Computed properties of MoVC (I-42d)

This crystal was built from TiVC (I-42d) by replacing Ti by Mo.

How was it computed?
We optimised the atoms and lattice with plane-wave r2SCAN in our DFT code, keeping the symmetry. For comparison we relaxed it with the hybrid HSE06 (our DFT code), PBEsol (our DFT code) and the machine-learned potential PET-MAD-S 1.6.

Computing times, on virtual CPUs of a shared Intel Xeon server
Method | k-points | One run
r2SCAN (our DFT code) | 7×7×7 | 2.4 min on 1 CPU
r2SCAN (GPAW) | 7×7×7 | not given
PBEsol (our DFT code) | 7×7×7 | 72 s on 1 CPU
mBEEF (VASP) | 7×7×7 | not given
r2SCAN+SOC (our DFT code) | 7×7×7 | 2.9 min on 2 CPUs
HSE06 (our DFT code) | 7×7×7 | 2.3 min on 8 CPUs
HSE12s (our DFT code) | 7×7×7 | 2.6 min on 8 CPUs
PET-MAD-S 1.6 | n/a | under 1 s on 1 CPU
One run is the wall time to compute the 12-atom cell from scratch, at fixed geometry with those k-points, plus any analysis of its bands, orbitals and charges, which differs between methods.

A machine-learned potential finds that this structure, once disturbed, distorts and gains at least 106 meV per atom. The formation energy's elemental references include diamond-cubic C. HSE06 tends to make a metal's bands too wide and its moments too large, so a GGA is often nearer to measurement. The density of states is a broadened average over interpolated bands, and can be 20% or more from the value at the Fermi level itself.

What does the calculation predict?
Property | r2SCAN | HSE06 | PBEsol | PET-MAD-S 1.6
Formation energy (eV/atom) | −0.284 | −0.272 | −0.282 | −0.323
Volume per atom (Å³) | 11.89 | 11.62 | 11.69 | 11.95
Density of states within 0.4 eV of E_F (states/eV per atom) | 0.69 | 0.51 | 0.71 | n/a
Highest phonon at Γ (cm⁻¹) | n/a | n/a | 737 | 714

It has no band gap in r2SCAN, and the states at the Fermi level are mainly V d and Mo d. It has none in HSE06 or HSE12s either.

What is known of its stability?
At 0 K, PBEsol finds it unstable, with imaginary vibration at the zone centre (down to 113i cm⁻¹).

Where are the atoms?
The crystal is tetragonal, I-42d (No. 122), with a = 6.917 Å, c = 5.963 Å. Its sites are C 8d (0.262, 1/4, 0.125); Mo 8d (0.040, 3/4, 0.125); V 8d (1/4, 0.051, 0.375).